Relaxed structures: Ti2Sn

In Ti2Sn, every Ti atom was replaced by Fe, Zr or Nb. Each began in the structure of Ti2Sn, and the atoms and the lattice relaxed within its symmetry.

Ti2Sn (P63/mmc), relaxed in PBEsol:
{"group": "P6_3/mmc", "cell": {"a": 4.692, "c": 5.568}, "sites": [["Sn", "2d", "1/3", "2/3", 0.75], ["Ti", "2a", 0, 0, 0], ["Ti", "2c", "1/3", "2/3", 0.25]]}

Fe2Sn (P63/mmc), spin-polarized, unstable to distortion according to a learned potential, relaxed in PBEsol:
{"group": "P6_3/mmc", "cell": {"a": 4.336, "c": 5.167}, "sites": [["Fe", "2a", 0, 0, 0], ["Fe", "2c", "1/3", "2/3", 0.25], ["Sn", "2d", "1/3", "2/3", 0.75]]}

Zr2Sn (P63/mmc), relaxed in PBEsol:
{"group": "P6_3/mmc", "cell": {"a": 5.011, "c": 5.906}, "sites": [["Sn", "2d", "1/3", "2/3", 0.75], ["Zr", "2a", 0, 0, 0], ["Zr", "2c", "1/3", "2/3", 0.25]]}

Zr2Sn (P63/mmc), held on the lattice of Ti2Sn, relaxed in PBEsol:
{"group": "P6_3/mmc", "cell": {"a": 4.692, "c": 5.568}, "sites": [["Sn", "2d", "1/3", "2/3", 0.75], ["Zr", "2a", 0, 0, 0], ["Zr", "2c", "1/3", "2/3", 0.25]]}
